W2RuCu (I4/mmm)

This crystal was modelled from Ta2RuCu (I4/mmm; itself made from TaRu by substitution) by replacing Ta by W.

How was it computed?
We optimised the atoms and lattice with plane-wave PBEsol, keeping the symmetry. For comparison we relaxed it with r2SCAN.

Computing times, on virtual CPUs of a shared Intel Xeon (Granite Rapids) server
Method | k-points | One run
PBEsol | 13×13×13 | 2.1 min on 1 CPU
r2SCAN | 13×13×13 | 2.5 min on 1 CPU
One run is the wall time to compute the 4-atom cell from scratch, at fixed geometry with those k-points, plus any analysis of its bands, orbitals and charges, which differs between methods.

The plasma energy is the unscreened one, from the bands' slopes on the Fermi surface, which was sampled on a fine grid of its own, and not on the k-mesh. It is not the plasmon's energy, which is shifted by transitions between bands. Among metals that have been measured, Drude fits to optical data mostly come within 10% of such values for simple and noble metals. They are up to about 40% lower for transition metals and their compounds, and lower still for strongly correlated ones. The mean over directions is a root mean square, and can be far from the value in any one direction: here the values in the basal plane and along c differ by a factor of up to 1.5. Spin-orbit coupling can matter with W: in tests on metals with 5d elements, it lowered the plasma energy by 5% typically and 17% at most. The resistivity is only the part that phonons cause in a perfect, ordered crystal, by the Boltzmann equation with harmonic phonons and no thermal expansion. In tests, half of 39 compounds measured 1.2 to 2 times PBEsol's, in part from their defects. A third measured more, carbides often several times as much, and a few somewhat less. Spin-orbit coupling is left out, and can matter with W: in tests with Ta, W, Re, Ir and Pt, leaving it out put the resistivity 4 to 36% low. The mean over directions is the inverse of the mean conductivity, and is near a polycrystal's value.

What does the calculation predict?
Property | Method and value
Formation energy (eV/atom) | PBEsol gives 0.233, r2SCAN gives 0.258
Volume per atom (Å³) | PBEsol gives 14.05, r2SCAN gives 14.23
Resistivity from phonons at 300 K (mean over directions), in μΩ cm | PBEsol gives 46.3
Drude plasma energy (mean over directions), in eV | PBEsol gives 5.15, r2SCAN gives 5.34

It has no band gap in PBEsol, and the states at the Fermi level are mainly W d and Ru d. The machine-learned potential PET-MAD-S 1.6 has no result, as it relaxes the parent to another structure.

What is known of its stability?
At 0 K, PBEsol finds no imaginary vibration in a supercell of 108 atoms. In PBEsol it is unstable against its elements.

Where are the atoms?
data_W2RuCu
_symmetry_space_group_name_H-M 'I4/mmm'
_symmetry_Int_Tables_number 139
_cell_length_a 3.788
_cell_length_b 3.788
_cell_length_c 7.831
_cell_angle_alpha 90
_cell_angle_beta 90
_cell_angle_gamma 90
loop_
_atom_site_label
_atom_site_fract_x
_atom_site_fract_y
_atom_site_fract_z
Cu1 0 0 0.5
Ru1 0 0 0
W1 0 0.5 0.25